Relaxed structures: NaTaO3

In NaTaO3, a fraction x of the Ta atoms was replaced by Nb. Every composition used one cell of 10 atoms with 2 of these sites, and the atoms and the lattice relaxed.

Na2TaNbO6 (R3), relaxed in SCAN (VASP):
{"group": "R3", "cell": {"a": 5.479, "c": 13.761}, "sites": [["Na", "3a", 0, 0, 0.2658], ["Na", "3a", 0, 0, 0.7664], ["Nb", "3a", 0, 0, 0.0035], ["O", "9b", 0.095, 0.7591, 0.5724], ["O", "9b", 0.0973, 0.3398, 0.0733], ["Ta", "3a", 0, 0, 0.5034]]}

NaNbO3 (R3c), relaxed in SCAN (VASP):
{"group": "R3c", "cell": {"a": 5.501, "c": 13.855}, "sites": [["Na", "6a", 0, 0, 0.2674], ["Nb", "6a", 0, 0, 0.0047], ["O", "18b", 0.0928, 0.3381, 0.072]]}
